Relaxed structures: GeO2

Hydrostatic pressure was applied to GeO2. The atoms and the lattice relaxed at each pressure.

GeO2 (P42/mnm), at 2.5 GPa, relaxed in PBEsol (VASP):
{"group": "P4_2/mnm", "cell": {"a": 4.406, "c": 2.882}, "sites": [["Ge", "2a", 0, 0, 0], ["O", "4f", 0.1942, 0.8058, 0.5]]}

GeO2 (P42/mnm), at 5 GPa, relaxed in PBEsol (VASP):
{"group": "P4_2/mnm", "cell": {"a": 4.388, "c": 2.877}, "sites": [["Ge", "2a", 0, 0, 0], ["O", "4f", 0.1945, 0.8055, 0.5]]}

GeO2 (P42/mnm), at 7.5 GPa, relaxed in PBEsol (VASP):
{"group": "P4_2/mnm", "cell": {"a": 4.37, "c": 2.872}, "sites": [["Ge", "2a", 0, 0, 0], ["O", "4f", 0.1948, 0.8052, 0.5]]}

GeO2 (P42/mnm), at 10 GPa, relaxed in PBEsol (VASP):
{"group": "P4_2/mnm", "cell": {"a": 4.354, "c": 2.867}, "sites": [["Ge", "2a", 0, 0, 0], ["O", "4f", 0.195, 0.805, 0.5]]}
